Computed properties of Cr4CN (I-4m2)

Cr4CN was built from Mo4CN (I-4m2; itself made from Mo2N by substitution) by replacing Mo by Cr.

We optimised the atoms and lattice with plane-wave PBE in GPAW, keeping the symmetry. For comparison we relaxed it with the machine-learned potential SevenNet-0 and PBEsol (VASP).

Computing times, on virtual CPUs of a shared server
Method | k-points | One run
PBE (GPAW) | 11×11×11 | 1.8 min on 8 CPUs
PBEsol (VASP) | 11×11×11 | not given
r2SCAN (VASP) | 11×11×11 | not given
SevenNet-0 | n/a | under 1 s on 1 CPU
One run is the wall time to compute the 6-atom cell from scratch, at fixed geometry with those k-points, plus any analysis of its bands, orbitals and charges, which differs between methods.

The density of states is a broadened average over interpolated bands, and can be 20% or more from the value at the Fermi level itself. The properties listed below are for a state with no moment on Cr. The formation energy's elemental references include diamond-cubic C.

The crystal is tetragonal (I-4m2). Its primitive cell in POSCAR format:
Cr4CN
1.0
-1.9684 1.9684 3.7972
1.9684 -1.9684 3.7972
1.9684 1.9684 -3.7972
C N Cr
1 1 4
Direct
0.25 0.75 0.5
0.5 0.5 0
0.9978 0.4978 0.5
0.2507 0.2507 0
0.5022 0.0022 0.5
0.7493 0.7493 0

Method | Formation energy (eV/atom) | Volume per atom (Å³) | Bulk modulus (GPa) | Density of states at E_F (states/eV per atom)
PBE | −0.159 | 9.81 | n/a | 0.95
SevenNet-0 | −0.320 | 9.88 | 208 | n/a
PBEsol | −0.260 | 9.45 | n/a | 0.89

It has no band gap in PBE, and the states at the Fermi level are mainly Cr d.

At 0 K, SevenNet-0 finds no imaginary vibration in a supercell of 48 atoms.